Ta2NbC3 (Cmmm)

This crystal was modelled from Ta2NbC3 (Cmcm; itself made from TaC by substitution) by rearranging the Nb and Ta atoms into a pattern of space group Cmmm.

We optimised the atoms and lattice with plane-wave r2SCAN in VASP, keeping the symmetry. For comparison we relaxed it with the machine-learned potential PET-OMat-S.

Computing times, on virtual CPUs of a shared Intel Xeon server
Method | k-points | One run
r2SCAN (VASP) | 8×8×8 | not given
r2SCAN (GPAW) | 8×8×8 | 11 min on 8 CPUs
SCAN (VASP) | 8×8×8 | not given
PET-OMat-S | n/a | under 1 s on 1 CPU
One run is the wall time to compute the 12-atom cell from scratch, at fixed geometry with those k-points, plus any analysis of its bands, orbitals and charges, which differs between methods.

The formation energy's elemental references include diamond-cubic C. The density of states is a broadened average over interpolated bands, and can be 20% or more from the value at the Fermi level itself. The k-mesh alone can make changes of about 3% in the density of states, so its trend here is hardly resolved.

Orthorhombic, Cmmm (No. 65), with a = 4.466 Å, b = 13.454 Å, c = 4.466 Å
C 4i (0, 0.3341, 0), 2c (0, 1/2, 1/2), 4j (0, 0.1644, 1/2), 2a (0, 0, 0)
Nb 4j (0, 0.3306, 1/2)
Ta 2b (0, 1/2, 0), 4i (0, 0.1683, 0), 2d (0, 0, 1/2)

At 0 K, PET-OMat-S finds no imaginary vibration in a supercell of 24 atoms. In r2SCAN another ordering, of space group I4/mmm, lies 2 meV/atom lower.

Formation energy (eV/atom): r2SCAN gives −0.723, PET-OMat-S gives −0.603
Volume per atom (Å³): r2SCAN gives 11.18, PET-OMat-S gives 11.29
Bulk modulus (GPa): PET-OMat-S gives 307
Density of states within 0.4 eV of E_F (states/eV per atom): r2SCAN gives 0.30

It has no band gap in r2SCAN, and the states at the Fermi level are mainly Ta d and Nb d.